PtNi3Ge2 (P4mm)

The starting structure is a calculated one from the Open Quantum Materials Database.

Structure relaxed by r2SCAN in our DFT code. Relaxed separately: PBEsol (our DFT code), the machine-learned potential MACE-MPA-0 and the hybrid HSE06 (our DFT code).

Computing times, on virtual CPUs of a shared AMD EPYC server
Method | k-points | One run
r2SCAN (our DFT code) | 11×11×7 | 68 s on 1 CPU
r2SCAN (VASP) | 11×11×7 | not given
PBEsol (our DFT code) | 11×11×7 | 48 s on 1 CPU
MS-PBEl (VASP) | 11×11×7 | not given
r2SCAN (our DFT code, second run) | 11×11×7 | 58 s on 6 CPUs
HSE06 (our DFT code) | 10×10×7 | 1.8 min on 8 CPUs
HISS (our DFT code) | 10×10×7 | 53 s on 8 CPUs
MACE-MPA-0 | n/a | under 1 s on 1 CPU
One run is the wall time to compute the 6-atom cell from scratch, at fixed geometry with those k-points, plus any analysis of its bands, orbitals and charges, which differs between methods.

The properties listed below are for a state with no moment on Ni. HSE06 tends to make a metal's bands too wide and its moments too large, so a GGA is often nearer to measurement. The density of states is a broadened average over interpolated bands, and can be 20% or more from the value at the Fermi level itself.

The crystal is tetragonal (P4mm). Its primitive cell in extended XYZ format, in Å:
6
Lattice="3.5749 0 0 0 -3.5749 0 0 0 -6.074" pbc="T T T"
Ni 0 0 -6.064
Ni 1.787 0 -3.944
Ni 0 -1.787 -3.944
Ge 0 0 -2.348
Ge 1.787 -1.787 -5.442
Pt 1.787 -1.787 -1.756

At 0 K, PBEsol finds no imaginary vibration at the zone centre, though MACE-MPA-0 finds it unstable against strain.

Method | Formation energy (eV/atom) | Bulk modulus (GPa) | Density of states within 0.4 eV of E_F (states/eV per atom) | Shear modulus (GPa)
r2SCAN | −0.296 | n/a | 0.27 | n/a
PBEsol | −0.360 | 198 | 0.29 | 22
MACE-MPA-0 | −0.306 | n/a | n/a | n/a
HSE06 | −0.401 | 194 | 0.17 | 53